Relaxed structures: CdZnSeTe

Films of CdZnSeTe with (11-20) faces were cut to different thicknesses. Each has the bulk's composition, and bare surfaces. Indices refer to the conventional cell of the ordered crystal (P3m1). The in-plane lattice was held at the bulk's, and all atoms relaxed.

The (11-20) surface of CdZnSeTe (P3m1), 4.4 Å film, relaxed in PBE (VASP):
8
Lattice="7.1676 0 0 0 7.5734 0 0 0 15.1808" pbc="T T F"
Te 0.914 3.82 6.274
Se 4.729 6.27 6.322
Cd 3.521 4.124 7.234
Zn 6.952 5.982 7.226
Cd 3.521 0.337 7.946
Zn 6.952 2.195 7.955
Te 0.914 0.034 8.907
Se 4.729 2.483 8.858

The (11-20) surface of CdZnSeTe (P3m1), 6.5 Å film, relaxed in PBE (VASP):
12
Lattice="7.1676 0 0 0 7.5734 0 0 0 17.3615" pbc="T T F"
Te 0.812 3.631 6.324
Se 4.656 6.438 6.356
Cd 3.468 4.184 6.917
Zn 6.915 5.907 6.982
Te 0.919 0.006 8.681
Se 4.667 2.55 8.681
Zn 0.039 2.627 8.681
Cd 3.852 7.513 8.681
Cd 3.468 4.184 10.445
Zn 6.915 5.907 10.379
Te 0.812 3.631 11.038
Se 4.656 6.438 11.005

The (11-20) surface of CdZnSeTe (P3m1), 8.7 Å film, relaxed in PBE (VASP):
16
Lattice="7.1676 0 0 0 7.5734 0 0 0 19.5423" pbc="T T F"
Te 0.806 3.671 6.291
Se 4.639 6.39 6.323
Cd 3.432 4.184 7.032
Zn 6.877 5.901 7.049
Cd 3.775 7.555 8.542
Zn 7.166 2.575 8.564
Te 0.882 0.004 8.718
Se 4.654 2.538 8.722
Te 0.882 3.79 10.825
Se 4.654 6.325 10.82
Cd 3.775 3.768 11
Zn 7.166 6.361 10.978
Cd 3.432 0.398 12.51
Zn 6.877 2.114 12.494
Se 4.639 2.604 13.219
Te 0.806 7.457 13.251
